Tetragonal LuCo2Ga2 from first principles

LuCo2Ga2 was modelled from YCo2Ga2 (I4/mmm) by replacing Y by Lu.

How was it computed?
r2SCAN: meta-GGA DFT (VASP), gave the structure
HSE06: hybrid DFT (VASP), at the r2SCAN geometry
PBEsol: plane-wave DFT (GPAW), relaxed for itself
PET-OMat-S: machine-learned potential, relaxed for itself

Computing times, on virtual CPUs of a shared AMD EPYC server
Method | k-points | One run
r2SCAN (VASP) | 10×10×10 | not given
r2SCAN (GPAW) | 10×10×10 | 9.5 min on 8 CPUs
PBEsol (GPAW) | 10×10×10 | 2.7 min on 6 CPUs
MGGAC (VASP) | 10×10×10 | not given
MS2 (GPAW) | 10×10×10 | 8.8 min on 6 CPUs
HSE06 (VASP) | 8×8×8 | not given
HSE12 (VASP) | 8×8×8 | not given
PET-OMat-S | n/a | under 1 s on 1 CPU
PBEsol+DMFT (w2dynamics) | 12×12×12 | not given
One run is the wall time to compute the 5-atom cell from scratch, at fixed geometry with those k-points, plus any analysis of its bands, orbitals and charges, which differs between methods. HSE06 (VASP) takes its exact exchange from every second k-point along each axis. HSE12 (VASP) takes its exact exchange from every second k-point along each axis. DMFT's k-points and times are for primitive cells, which can have fewer atoms, and one run covers its bands and all the iterations of its loop.

The properties listed below are for a state with no moment on Co. HSE06 tends to make a metal's bands too wide and its moments too large, so a GGA is often nearer to measurement. The density of states is a broadened average over interpolated bands, and can be 20% or more from the value at the Fermi level itself.

Where are the atoms?
The crystal is tetragonal, I4/mmm (No. 139), with a = 3.996 Å, c = 9.632 Å. Its sites are Co 4d (0, 1/2, 1/4); Ga 4e (0, 0, 0.370); Lu 2a (0, 0, 0).

What does the calculation predict?
Property | Method and value
Formation energy (eV/atom) | r2SCAN gives −0.346, PBEsol gives −0.382, PET-OMat-S gives −0.387
Volume per atom (Å³) | r2SCAN gives 15.38, PBEsol gives 15.30, PET-OMat-S gives 15.84
Bulk modulus (GPa) | PET-OMat-S gives 116
Density of states at E_F (states/eV per atom) | r2SCAN gives 0.48, HSE06 gives 0.37, PBEsol gives 0.60

It has no band gap in r2SCAN, and the states at the Fermi level are mainly Co d. It has none in HSE06 or HSE12 either. Dynamical mean-field theory (PBEsol+DMFT in w2dynamics; U = 7.3 eV and J = 0.88 eV on Co d; no 4f states) describes the paramagnet at 600 K. Such results depend on U and J. The paramagnet is a Fermi liquid. It has a mass enhancement of 1.3 and no large unscreened d moment.

What is known of its stability?
At 0 K, PET-OMat-S finds no imaginary vibration in a supercell of 40 atoms.